Relaxed structures: MoPt2

A uniaxial stress strained MoPt2 along [100]. Positive strain is tensile. The atoms and the rest of the lattice relaxed, so that the only stress is the imposed one.

MoPt2 (Immm), relaxed in BEEF-vdW (VASP):
{"group": "Immm", "cell": {"a": 2.793, "b": 3.987, "c": 8.391}, "sites": [["Mo", "2a", 0, 0, 0], ["Pt", "4i", 0, 0, 0.3367]]}

MoPt2 (Immm), -0.5% uniaxial strain along [100], relaxed in r2SCAN (our DFT code):
{"group": "Immm", "cell": {"a": 2.746, "b": 3.965, "c": 8.306}, "sites": [["Mo", "2a", 0, 0, 0], ["Pt", "4i", 0, 0, 0.3366]]}

MoPt2 (Immm), -0.5% uniaxial strain along [100], relaxed in PBEsol (our DFT code):
{"group": "Immm", "cell": {"a": 2.733, "b": 3.942, "c": 8.264}, "sites": [["Mo", "2a", 0, 0, 0], ["Pt", "4i", 0, 0, 0.3365]]}

MoPt2 (Immm), -0.5% uniaxial strain along [100], relaxed in HSE06 (our DFT code):
{"group": "Immm", "cell": {"a": 2.731, "b": 3.953, "c": 8.261}, "sites": [["Mo", "2a", 0, 0, 0], ["Pt", "4i", 0, 0, 0.3369]]}

MoPt2 (Immm), -1% uniaxial strain along [100], relaxed in r2SCAN (our DFT code):
{"group": "Immm", "cell": {"a": 2.732, "b": 3.975, "c": 8.308}, "sites": [["Mo", "2a", 0, 0, 0], ["Pt", "4i", 0, 0, 0.3366]]}

MoPt2 (Immm), -1% uniaxial strain along [100], relaxed in PBEsol (our DFT code):
{"group": "Immm", "cell": {"a": 2.719, "b": 3.952, "c": 8.265}, "sites": [["Mo", "2a", 0, 0, 0], ["Pt", "4i", 0, 0, 0.3365]]}

MoPt2 (Immm), -1% uniaxial strain along [100], relaxed in HSE06 (our DFT code):
{"group": "Immm", "cell": {"a": 2.717, "b": 3.962, "c": 8.262}, "sites": [["Mo", "2a", 0, 0, 0], ["Pt", "4i", 0, 0, 0.3369]]}

MoPt2 (Immm), -1.5% uniaxial strain along [100], relaxed in r2SCAN (our DFT code):
{"group": "Immm", "cell": {"a": 2.718, "b": 3.985, "c": 8.31}, "sites": [["Mo", "2a", 0, 0, 0], ["Pt", "4i", 0, 0, 0.3366]]}

MoPt2 (Immm), -1.5% uniaxial strain along [100], relaxed in PBEsol (our DFT code):
{"group": "Immm", "cell": {"a": 2.705, "b": 3.962, "c": 8.267}, "sites": [["Mo", "2a", 0, 0, 0], ["Pt", "4i", 0, 0, 0.3365]]}

MoPt2 (Immm), -1.5% uniaxial strain along [100], relaxed in BEEF-vdW (VASP):
{"group": "Immm", "cell": {"a": 2.751, "b": 4.018, "c": 8.394}, "sites": [["Mo", "2a", 0, 0, 0], ["Pt", "4i", 0, 0, 0.3367]]}

MoPt2 (Immm), -1.5% uniaxial strain along [100], relaxed in HSE06 (our DFT code):
{"group": "Immm", "cell": {"a": 2.703, "b": 3.971, "c": 8.264}, "sites": [["Mo", "2a", 0, 0, 0], ["Pt", "4i", 0, 0, 0.3369]]}

MoPt2 (Immm), -1.5% uniaxial strain along [100], relaxed in LDA (SIESTA):
{"group": "Immm", "cell": {"a": 2.69, "b": 3.943, "c": 8.216}, "sites": [["Mo", "2a", 0, 0, 0], ["Pt", "4i", 0, 0, 0.3364]]}

MoPt2 (Immm), -1.5% uniaxial strain along [100], other dimensions held, relaxed in r2SCAN (our DFT code):
{"group": "Immm", "cell": {"a": 2.718, "b": 3.955, "c": 8.305}, "sites": [["Mo", "2a", 0, 0, 0], ["Pt", "4i", 0, 0, 0.3366]]}

MoPt2 (Immm), -1.5% uniaxial strain along [100], other dimensions held, relaxed in PBEsol (our DFT code):
{"group": "Immm", "cell": {"a": 2.705, "b": 3.932, "c": 8.262}, "sites": [["Mo", "2a", 0, 0, 0], ["Pt", "4i", 0, 0, 0.3366]]}

MoPt2 (Immm), -1.5% uniaxial strain along [100], other dimensions held, relaxed in HSE06 (our DFT code):
{"group": "Immm", "cell": {"a": 2.703, "b": 3.943, "c": 8.259}, "sites": [["Mo", "2a", 0, 0, 0], ["Pt", "4i", 0, 0, 0.337]]}
